Relaxed structures: Mg4ZnTe5

In Mg4ZnTe5, every Mg atom was replaced by Be, Sn or Hg. Each began in the structure of Mg4ZnTe5, and the atoms and the lattice relaxed within its symmetry.

Mg4ZnTe5 (R-3m), unstable to distortion according to a learned potential, relaxed in vdW-DF-C09 (SIESTA):
{"group": "R-3m", "cell": {"a": 4.171, "c": 51.252}, "sites": [["Mg", "6c", 0, 0, 0.2003], ["Mg", "6c", 0, 0, 0.3991], ["Te", "3b", 0, 0, 0.5], ["Te", "6c", 0, 0, 0.0993], ["Te", "6c", 0, 0, 0.3019], ["Zn", "3a", 0, 0, 0]]}

Be4ZnTe5 (R-3m), unstable to distortion according to a learned potential, relaxed in PBEsol (VASP):
{"group": "R-3m", "cell": {"a": 3.789, "c": 47.067}, "sites": [["Be", "6c", 0, 0, 0.1999], ["Be", "6c", 0, 0, 0.4003], ["Te", "3b", 0, 0, 0.5], ["Te", "6c", 0, 0, 0.1023], ["Te", "6c", 0, 0, 0.2952], ["Zn", "3a", 0, 0, 0]]}

Sn4ZnTe5 (R-3m), unstable to distortion according to a learned potential, relaxed in PBEsol (VASP):
{"group": "R-3m", "cell": {"a": 4.367, "c": 53.154}, "sites": [["Sn", "6c", 0, 0, 0.2015], ["Sn", "6c", 0, 0, 0.396], ["Te", "3b", 0, 0, 0.5], ["Te", "6c", 0, 0, 0.0972], ["Te", "6c", 0, 0, 0.3056], ["Zn", "3a", 0, 0, 0]]}

Hg4ZnTe5 (R-3m), unstable to distortion according to a learned potential, relaxed in PBEsol (VASP):
{"group": "R-3m", "cell": {"a": 4.191, "c": 51.82}, "sites": [["Hg", "6c", 0, 0, 0.2008], ["Hg", "6c", 0, 0, 0.3978], ["Te", "3b", 0, 0, 0.5], ["Te", "6c", 0, 0, 0.0986], ["Te", "6c", 0, 0, 0.3041], ["Zn", "3a", 0, 0, 0]]}

Hg4ZnTe5 (R-3m), unstable to distortion according to a learned potential, relaxed in vdW-DF-C09 (SIESTA):
{"group": "R-3m", "cell": {"a": 4.202, "c": 52.17}, "sites": [["Hg", "6c", 0, 0, 0.2008], ["Hg", "6c", 0, 0, 0.3978], ["Te", "3b", 0, 0, 0.5], ["Te", "6c", 0, 0, 0.0987], ["Te", "6c", 0, 0, 0.3035], ["Zn", "3a", 0, 0, 0]]}
